Relaxed structures: Rh5Al

Films of Rh5Al were cut with (110) or (101) faces. Each has the bulk's composition, and bare surfaces. Indices refer to the conventional cell of the ordered crystal (P4/mmm). On the cubic axes of the simpler crystal in which Al and Rh aren't told apart, (110) is of the type {100} and (101) is of the type {331}. The in-plane lattice was held at the bulk's, and all atoms relaxed.

Rh5Al (P4/mmm), relaxed in r2SCAN:
{"group": "P4/mmm", "cell": {"a": 2.746, "c": 10.829}, "sites": [["Al", "1d", 0.5, 0.5, 0.5], ["Rh", "1a", 0, 0, 0], ["Rh", "2g", 0, 0, 0.3473], ["Rh", "2h", 0.5, 0.5, 0.1701]]}

Rh5Al (P4/mmm), relaxed in PBEsol:
{"group": "P4/mmm", "cell": {"a": 2.726, "c": 10.847}, "sites": [["Al", "1d", 0.5, 0.5, 0.5], ["Rh", "1a", 0, 0, 0], ["Rh", "2g", 0, 0, 0.3446], ["Rh", "2h", 0.5, 0.5, 0.1696]]}

The (110) surface of Rh5Al (P4/mmm), 7.7 Å film, relaxed in r2SCAN:
24
Lattice="10.8292 0 0 0 3.884 0 0 0 18.7834" pbc="T T F"
Al 5.415 0 6.224
Rh 3.82 1.942 6.491
Rh 7.009 1.942 6.491
Rh 1.878 0 6.624
Rh 8.951 0 6.624
Rh 0 1.942 6.673
Rh 0 0 8.426
Rh 3.835 0 8.383
Rh 6.994 0 8.383
Rh 1.912 1.942 8.435
Al 5.415 1.942 8.359
Rh 8.918 1.942 8.435
Rh 1.912 0 10.348
Rh 8.918 0 10.348
Al 5.415 0 10.424
Rh 0 1.942 10.358
Rh 3.835 1.942 10.4
Rh 6.994 1.942 10.4
Rh 0 0 12.11
Rh 1.878 1.942 12.159
Rh 8.951 1.942 12.159
Rh 3.82 0 12.292
Rh 7.009 0 12.292
Al 5.415 1.942 12.56

The (110) surface of Rh5Al (P4/mmm), 7.7 Å film, relaxed in PBEsol:
24
Lattice="10.8471 0 0 0 3.8556 0 0 0 18.7834" pbc="T T F"
Al 5.424 0 6.239
Rh 3.805 1.928 6.523
Rh 7.043 1.928 6.523
Rh 1.871 0 6.634
Rh 8.977 0 6.634
Rh 0 1.928 6.68
Rh 0 0 8.43
Rh 3.798 0 8.399
Rh 7.049 0 8.399
Rh 1.903 1.928 8.438
Al 5.424 1.928 8.373
Rh 8.945 1.928 8.438
Rh 1.903 0 10.346
Rh 8.945 0 10.346
Al 5.424 0 10.41
Rh 0 1.928 10.354
Rh 3.798 1.928 10.384
Rh 7.049 1.928 10.384
Rh 0 0 12.104
Rh 1.871 1.928 12.149
Rh 8.977 1.928 12.149
Rh 3.805 0 12.26
Rh 7.043 0 12.26
Al 5.424 1.928 12.545

The (101) surface of Rh5Al (P4/mmm), 10.6 Å film, relaxed in r2SCAN:
24
Lattice="11.172 0 0 0 2.7464 0 0 0 22.7546" pbc="T T F"
Rh 6.996 0 6.541
Rh 1.396 1.373 6.736
Al 5.037 1.373 7.118
Rh 10.529 0 7.575
Rh 3.194 0 8.093
Rh 8.414 1.373 8.261
Rh 6.137 0 9.071
Rh 0.875 1.373 9.27
Al 4.204 1.373 9.958
Rh 9.834 0 10.115
Rh 7.682 1.373 10.896
Rh 2.378 0 11.047
Rh 5.475 0 11.707
Rh 0.171 1.373 11.859
Rh 9.191 0 12.64
Al 3.648 1.373 12.797
Rh 6.978 1.373 13.485
Rh 1.716 0 13.684
Rh 10.61 1.373 14.494
Rh 4.659 0 14.661
Rh 8.496 0 15.18
Al 2.816 1.373 15.636
Rh 6.457 1.373 16.018
Rh 0.856 0 16.213

The (101) surface of Rh5Al (P4/mmm), 10.6 Å film, relaxed in PBEsol:
24
Lattice="11.1845 0 0 0 2.7263 0 0 0 22.7546" pbc="T T F"
Rh 6.959 0 6.593
Rh 1.373 1.363 6.75
Al 4.98 1.363 7.151
Rh 10.518 0 7.583
Rh 3.127 0 8.154
Rh 8.413 1.363 8.279
Rh 6.168 0 9.103
Rh 0.85 1.363 9.271
Al 4.224 1.363 9.981
Rh 9.843 0 10.118
Rh 7.697 1.363 10.903
Rh 2.351 0 11.025
Rh 5.51 0 11.73
Rh 0.165 1.363 11.852
Rh 9.203 0 12.636
Al 3.637 1.363 12.773
Rh 7.011 1.363 13.483
Rh 1.694 0 13.651
Rh 10.633 1.363 14.475
Rh 4.734 0 14.601
Rh 8.528 0 15.171
Al 2.882 1.363 15.604
Rh 6.488 1.363 16.005
Rh 0.902 0 16.161
